WFe2Ni (I-4m2)

The starting structure is a calculated one from the Alexandria database (agm003178466).

Structure relaxed by r2SCAN in our DFT code. Also run on that structure: the hybrid HSEsol (our DFT code). Relaxed separately: PBEsol (our DFT code).

Computing times, on virtual CPUs of a shared AMD EPYC server
Method | k-points | One run
r2SCAN (our DFT code) | 15×15×15 | 1.8 min on 2 CPUs
r2SCAN (VASP) | 15×15×15 | not given
PBEsol (our DFT code) | 15×15×15 | 1.7 min on 1 CPU
r2SCAN+rVV10 (our DFT code) | 15×15×15 | 5.4 min on 2 CPUs
HSEsol (our DFT code) | 14×14×14 | 3.6 min on 16 CPUs
PBEsol+DMFT (w2dynamics) | 10×10×10 | not given
One run is the wall time to compute the 4-atom cell from scratch, at fixed geometry with those k-points, plus any analysis of its bands, orbitals and charges, which differs between methods. DMFT's k-points and times are for primitive cells, which can have fewer atoms, and one run covers its bands and all the iterations of its loop.

r2SCAN tends to overstate a metal's moments. HSEsol tends to make a metal's bands too wide and its moments too large, so a GGA is often nearer to measurement. HSEsol is HSE06's screened hybrid on PBEsol in place of PBE. The density of states is a broadened average over interpolated bands, and can be 20% or more from the value at the Fermi level itself. Bulk WFe2Ni was computed with parallel spins. At its relaxed geometry under PBEsol, one antiparallel start ends about 55 meV per magnetic atom higher, and no other order was tried. That test may not hold for r2SCAN, which finds much larger moments.

The crystal is tetragonal (I-4m2). Its primitive cell in fractional coordinates:
a, b, c = 4.392, 4.392, 4.392 Å; α, β, γ = 130.15°, 130.15°, 73.16°
Fe 0.5 0.5 0
Fe 0.25 0.75 0.5
Ni 0.75 0.25 0.5
W 0 0 0

Property | Method and value
Formation energy (eV/atom) | r2SCAN gives 0.144, PBEsol gives −0.024
Spin moment per atom (μB) | r2SCAN gives 0.83, HSEsol gives 0.98, PBEsol gives 0.65
Volume per atom (Å³) | r2SCAN gives 12.08, PBEsol gives 11.62
Bulk modulus (GPa) | PBEsol gives 263
Density of states at E_F (states/eV per atom) | r2SCAN gives 0.60, HSEsol gives 0.36, PBEsol gives 0.81
Shear modulus (GPa) | PBEsol gives 119

It has no band gap in r2SCAN. It has none in HSEsol either. The machine-learned potential SevenNet-l3i5 disagrees on the shear modulus, giving 84 GPa. The hybrid HSE06 in our DFT code has no result, as its electronic state failed the program's own checks. The force field EAM has no result, as it relaxes the parent to another structure. Dynamical mean-field theory (PBEsol+DMFT in w2dynamics; U = 6.6 eV and J = 0.82 eV on Fe d; U = 8.5 eV and J = 0.93 eV on Ni d) describes the paramagnet at 600 K. Such results depend on U and J. The paramagnet is a metal whose quasiparticles are damped, so its mass enhancement is rough. It has a mass enhancement of 2.6 and unscreened d moments of up to 1.4 μB.

At 0 K, PBEsol finds no imaginary vibration at the zone centre. In r2SCAN it is unstable against its elements.